Relaxed structures: Zn2PI

Films of Zn2PI with (11-20) faces were cut to different thicknesses. Each has the bulk's composition, and bare surfaces. Indices refer to the conventional cell of the ordered crystal (P3m1). The in-plane lattice was held at the bulk's, and all atoms relaxed.

The (11-20) surface of Zn2PI (P3m1), 4.0 Å film, relaxed in PBEsol (VASP):
8
Lattice="7.1549 0 0 0 6.9774 0 0 0 15.0142" pbc="T T F"
P 0.874 5.945 6.135
I 4.572 1.178 6.551
Zn 2.969 6.075 6.929
Zn 0.53 0.757 7.456
Zn 0.53 4.245 7.558
Zn 2.969 2.586 8.086
I 4.572 4.667 8.464
P 0.874 2.457 8.879

The (11-20) surface of Zn2PI (P3m1), 6.0 Å film, relaxed in PBEsol (VASP):
12
Lattice="7.1549 0 0 0 6.9774 0 0 0 17.0284" pbc="T T F"
P 0.798 5.661 6.294
I 4.554 1.182 6.437
Zn 2.923 6.138 6.759
Zn 0.519 0.775 7.061
Zn 3.169 2.291 8.514
P 0.884 2.489 8.514
I 4.525 4.662 8.514
Zn 0.664 4.911 8.514
Zn 0.519 0.775 9.967
Zn 2.923 6.138 10.27
I 4.554 1.182 10.591
P 0.798 5.661 10.734

The (11-20) surface of Zn2PI (P3m1), 8.1 Å film, relaxed in PBEsol (VASP):
16
Lattice="7.1549 0 0 0 6.9774 0 0 0 19.0426" pbc="T T F"
P 0.785 5.705 6.212
I 4.543 1.184 6.469
Zn 2.902 6.133 6.752
Zn 0.508 0.712 7.219
Zn 0.671 4.768 8.337
Zn 3.111 2.316 8.428
I 4.518 4.669 8.447
P 0.849 2.422 8.645
P 0.849 5.911 10.398
I 4.518 1.181 10.596
Zn 3.111 5.805 10.615
Zn 0.671 1.28 10.705
Zn 0.508 4.201 11.824
Zn 2.902 2.644 12.29
I 4.543 4.672 12.574
P 0.785 2.216 12.831
